Hexagonal Na6MnAs4 from first principles

The starting structure is that of Na6WP4 (P63mc), with W replaced by Mn, and P replaced by As.

Method
VASP relaxed the atoms and the lattice in PBE, with PBE PAW potentials (Na_pv, Mn_pv, As), a 520 eV cutoff, Gaussian smearing of 0.1 eV and 3×3×4 k-points along the computed cell's own vectors. The spins are collinear and spin–orbit coupling is left out, so no moment has an orbital part. An atom's moment is the part within a sphere round it, so the atoms' moments needn't add up to the cell's. In a test, such moments on V to Ni lay typically 0.2 to 0.4 μB from measured ordered moments. In a test, a search of spin orders like the one below ended with antiparallel spins for three in four known antiferromagnets, and with parallel ones for seven in eight ferromagnets.

Computing times, on virtual CPUs of a shared Intel Xeon server
Method | k-points | Work | Runs | Total CPU time
PBE (VASP) | 3×3×4 | 1 cell of 22 atoms, relaxed | 4 | 92 min
A total includes any relaxation, mostly from another method's geometry, and further runs for band edges, spin states, other properties or references, whose cells and meshes can differ.

The PBE formation energy is against the pure elements, each relaxed by the same method, and has no fitted corrections. In a test on known compounds, such values lay typically 0.05 eV per atom from measured enthalpies, and over 0.18 in one case of ten. It doesn't show whether the crystal is stable against other compounds.

Structure
The crystal is hexagonal, P63mc (No. 186), with a = 9.413 Å, c = 7.146 Å. These and the sites are of the conventional cell, and the computed one has 22 atoms.

Element | Site | Position | Spin moment in PBE (μB)
Na | 6c | 0.1470, 0.2941, 0.2979 | 0.00
Na | 6c | 0.5266, 0.0532, 0.1038 | 0.00
Mn | 2b | 2/3, 1/3, 0.4878 | 2.11
As | 6c | 0.3933, 0.1966, 0.3903 | −0.15
As | 2b | 1/3, 2/3, 0.3110 | −0.17

Results
Property | Method and value
Net spin moment of the 22-atom cell | PBE gives 2.05 μB
Formation energy | PBE gives −0.336 eV/atom
Volume | PBE gives 24.93 Å³ per atom

In PBE the state given has parallel spins, and no gap or one of under 0.1 eV. Its spins started with sizes of 4 μB on Mn. The crystal was first relaxed from a start with parallel spins, and one other pattern of signs was then tried at that geometry. The first state is the one given. The other had antiparallel spins that cancel, and lay 93 meV per atom of Mn above it. An order that wasn't tried may lie lower. The relaxation kept the symmetry of the atoms and their starting spins. Any distortions of under 0.02 Å were then averaged out.